Crystal record: LuPt5As (P4/mmm)

LuPt5As was built from YPt5As (P4/mmm) by replacing Y by Lu.

How was it computed?
The geometry is from r2SCAN (VASP, 500 eV cutoff) under symmetry constraints. Single-point runs followed with the hybrid HSE06 (VASP). Values from PBEsol (VASP) and the machine-learned potential PET-OMat-S follow a separate relaxation.

Computing times, on virtual CPUs of a shared Intel Xeon server
Method | k-points | One run
r2SCAN (VASP) | 9×9×5 | 4.7 min on 1 CPU
PBEsol (VASP) | 9×9×5 | 2 min on 1 CPU
LAK (VASP) | 9×9×5 | 6 min on 1 CPU
OFR2 (VASP) | 9×9×5 | 2.4 min on 1 CPU
HSE06 (VASP) | 8×8×4 | 19 min on 16 CPUs
PET-OMat-S | n/a | under 1 s on 1 CPU
One run is the wall time to compute the 7-atom cell from scratch, at fixed geometry with those k-points, plus any analysis of its bands, orbitals and charges, which differs between methods. HSE06 (VASP) takes its exact exchange from every second k-point along each axis.

HSE06 tends to make a metal's bands too wide and its moments too large, so a GGA is often nearer to measurement. The density of states is a broadened average over interpolated bands, and can be 20% or more from the value at the Fermi level itself.

What does the calculation predict?
Property | r2SCAN | HSE06 | PBEsol | PET-OMat-S
Formation energy (eV/atom) | −0.816 | n/a | −0.742 | −0.768
Volume per atom (Å³) | 16.75 | n/a | 16.43 | 17.02
Bulk modulus (GPa) | 200 | n/a | 209 | 178
Density of states at E_F (states/eV per atom) | 0.25 | 0.15 | 0.25 | n/a
Shear modulus (GPa) | 68 | n/a | 74 | 63
Debye temperature from elasticity (K) | 258 | n/a | 269 | 250
Highest phonon at Γ (cm⁻¹) | n/a | n/a | 240 | 222

It has no band gap in r2SCAN, and the states at the Fermi level are mainly Pt d. It has none in HSE06 either.

What is known of its stability?
At 0 K, PBEsol finds no imaginary vibration at the zone centre.

Where are the atoms?
The crystal is tetragonal (P4/mmm). Its primitive cell in extended XYZ format, in Å:
7
Lattice="4.0584 0 0 0 4.0584 0 0 0 7.1202" pbc="T T T"
As 2.029 2.029 3.56
Lu 0 0 0
Pt 2.029 2.029 0
Pt 0 2.029 2.042
Pt 0 2.029 5.079
Pt 2.029 0 2.042
Pt 2.029 0 5.079